Relaxed structures: RhCo3Al4

A uniaxial stress strained RhCo3Al4 along [001]. Positive strain is tensile. The atoms and the rest of the lattice relaxed, so that the only stress is the imposed one.

RhCo3Al4 (P4/mmm), relaxed in PBEsol (VASP):
{"group": "P4/mmm", "cell": {"a": 2.868, "c": 11.425}, "sites": [["Al", "2h", 0.5, 0.5, 0.1219], ["Al", "2h", 0.5, 0.5, 0.3651], ["Co", "1a", 0, 0, 0], ["Co", "2g", 0, 0, 0.2442], ["Rh", "1b", 0, 0, 0.5]]}

RhCo3Al4 (P4/mmm), relaxed in SOGGA (VASP):
{"group": "P4/mmm", "cell": {"a": 2.863, "c": 11.408}, "sites": [["Al", "2h", 0.5, 0.5, 0.122], ["Al", "2h", 0.5, 0.5, 0.3652], ["Co", "1a", 0, 0, 0], ["Co", "2g", 0, 0, 0.2442], ["Rh", "1b", 0, 0, 0.5]]}

RhCo3Al4 (P4/mmm), +0.75% uniaxial strain along [001], relaxed in r2SCAN (VASP):
{"group": "P4/mmm", "cell": {"a": 2.862, "c": 11.521}, "sites": [["Al", "2h", 0.5, 0.5, 0.1219], ["Al", "2h", 0.5, 0.5, 0.3651], ["Co", "1a", 0, 0, 0], ["Co", "2g", 0, 0, 0.2441], ["Rh", "1b", 0, 0, 0.5]]}

RhCo3Al4 (P4/mmm), +0.75% uniaxial strain along [001], relaxed in PBEsol (VASP):
{"group": "P4/mmm", "cell": {"a": 2.861, "c": 11.51}, "sites": [["Al", "2h", 0.5, 0.5, 0.1219], ["Al", "2h", 0.5, 0.5, 0.365], ["Co", "1a", 0, 0, 0], ["Co", "2g", 0, 0, 0.2442], ["Rh", "1b", 0, 0, 0.5]]}

RhCo3Al4 (P4/mmm), +0.75% uniaxial strain along [001], relaxed in SOGGA (VASP):
{"group": "P4/mmm", "cell": {"a": 2.857, "c": 11.495}, "sites": [["Al", "2h", 0.5, 0.5, 0.122], ["Al", "2h", 0.5, 0.5, 0.3651], ["Co", "1a", 0, 0, 0], ["Co", "2g", 0, 0, 0.2443], ["Rh", "1b", 0, 0, 0.5]]}

RhCo3Al4 (P4/mmm), +1.5% uniaxial strain along [001], relaxed in r2SCAN (VASP):
{"group": "P4/mmm", "cell": {"a": 2.856, "c": 11.607}, "sites": [["Al", "2h", 0.5, 0.5, 0.1219], ["Al", "2h", 0.5, 0.5, 0.365], ["Co", "1a", 0, 0, 0], ["Co", "2g", 0, 0, 0.2442], ["Rh", "1b", 0, 0, 0.5]]}

RhCo3Al4 (P4/mmm), +1.5% uniaxial strain along [001], relaxed in PBEsol (VASP):
{"group": "P4/mmm", "cell": {"a": 2.855, "c": 11.596}, "sites": [["Al", "2h", 0.5, 0.5, 0.1219], ["Al", "2h", 0.5, 0.5, 0.365], ["Co", "1a", 0, 0, 0], ["Co", "2g", 0, 0, 0.2442], ["Rh", "1b", 0, 0, 0.5]]}

RhCo3Al4 (P4/mmm), +1.5% uniaxial strain along [001], relaxed in SOGGA (VASP):
{"group": "P4/mmm", "cell": {"a": 2.85, "c": 11.58}, "sites": [["Al", "2h", 0.5, 0.5, 0.122], ["Al", "2h", 0.5, 0.5, 0.3651], ["Co", "1a", 0, 0, 0], ["Co", "2g", 0, 0, 0.2443], ["Rh", "1b", 0, 0, 0.5]]}

RhCo3Al4 (P4/mmm), +2.25% uniaxial strain along [001], relaxed in r2SCAN (VASP):
{"group": "P4/mmm", "cell": {"a": 2.849, "c": 11.693}, "sites": [["Al", "2h", 0.5, 0.5, 0.1219], ["Al", "2h", 0.5, 0.5, 0.365], ["Co", "1a", 0, 0, 0], ["Co", "2g", 0, 0, 0.2441], ["Rh", "1b", 0, 0, 0.5]]}

RhCo3Al4 (P4/mmm), +2.25% uniaxial strain along [001], relaxed in PBEsol (VASP):
{"group": "P4/mmm", "cell": {"a": 2.848, "c": 11.682}, "sites": [["Al", "2h", 0.5, 0.5, 0.1219], ["Al", "2h", 0.5, 0.5, 0.365], ["Co", "1a", 0, 0, 0], ["Co", "2g", 0, 0, 0.2442], ["Rh", "1b", 0, 0, 0.5]]}

RhCo3Al4 (P4/mmm), +2.25% uniaxial strain along [001], relaxed in SOGGA (VASP):
{"group": "P4/mmm", "cell": {"a": 2.843, "c": 11.666}, "sites": [["Al", "2h", 0.5, 0.5, 0.1219], ["Al", "2h", 0.5, 0.5, 0.3651], ["Co", "1a", 0, 0, 0], ["Co", "2g", 0, 0, 0.2443], ["Rh", "1b", 0, 0, 0.5]]}

RhCo3Al4 (P4/mmm), +2.25% uniaxial strain along [001], other dimensions held, relaxed in r2SCAN (VASP):
{"group": "P4/mmm", "cell": {"a": 2.868, "c": 11.693}, "sites": [["Al", "2h", 0.5, 0.5, 0.1219], ["Al", "2h", 0.5, 0.5, 0.3652], ["Co", "1a", 0, 0, 0], ["Co", "2g", 0, 0, 0.2442], ["Rh", "1b", 0, 0, 0.5]]}

RhCo3Al4 (P4/mmm), +2.25% uniaxial strain along [001], other dimensions held, relaxed in PBEsol (VASP):
{"group": "P4/mmm", "cell": {"a": 2.868, "c": 11.682}, "sites": [["Al", "2h", 0.5, 0.5, 0.122], ["Al", "2h", 0.5, 0.5, 0.3652], ["Co", "1a", 0, 0, 0], ["Co", "2g", 0, 0, 0.2443], ["Rh", "1b", 0, 0, 0.5]]}

RhCo3Al4 (P4/mmm), +2.25% uniaxial strain along [001], other dimensions held, relaxed in SOGGA (VASP):
{"group": "P4/mmm", "cell": {"a": 2.863, "c": 11.666}, "sites": [["Al", "2h", 0.5, 0.5, 0.122], ["Al", "2h", 0.5, 0.5, 0.3653], ["Co", "1a", 0, 0, 0], ["Co", "2g", 0, 0, 0.2444], ["Rh", "1b", 0, 0, 0.5]]}
